Computed properties of CuCoSi (P-62m)

CuCoSi was built from MnCoSi (P-62m) by replacing Mn by Re, then replacing Re by Cu.

r2SCAN: meta-GGA DFT (VASP), gave the structure
PBEsol: plane-wave DFT (VASP), relaxed for itself

Computing times, on virtual CPUs of a shared Intel Xeon server
Method | k-points | One run
r2SCAN (VASP) | 7×7×9 | not given
r2SCAN (GPAW) | 7×7×9 | 1.8 min on 8 CPUs
PBEsol (VASP) | 7×7×9 | not given
SCAN+rVV10 (VASP) | 7×7×9 | not given
LAK (VASP) | 7×7×9 | not given
One run is the wall time to compute the 9-atom cell from scratch, at fixed geometry with those k-points, plus any analysis of its bands, orbitals and charges, which differs between methods.

The cell's proportions changed by 26% as it relaxed. The properties listed below are for a state with no moment on Co. The density of states is a broadened average over interpolated bands, and can be 20% or more from the value at the Fermi level itself.

Method | Formation energy (eV/atom) | Volume per atom (Å³) | Density of states within 0.4 eV of E_F (states/eV per atom)
r2SCAN | −0.186 | 11.36 | 0.37
PBEsol | −0.339 | 11.27 | 0.43

It has no band gap in r2SCAN, and the states at the Fermi level are mainly Co d. The machine-learned potential MACE-MPA-0 has no result, as it relaxes the crystal to another structure.

The crystal is hexagonal (P-62m). Its primitive cell in POSCAR format:
CuCoSi
1.0
6.0833 0 0
-3.0417 5.2683 0
0 0 3.1909
Si Cu Co
3 3 3
Direct
0 0 0
0.3333 0.6667 0.5
0.6667 0.3333 0.5
0.3906 0 0
0.6095 0.6095 0
0 0.3906 0
0.733 0 0.5
0.267 0.267 0.5
0 0.733 0.5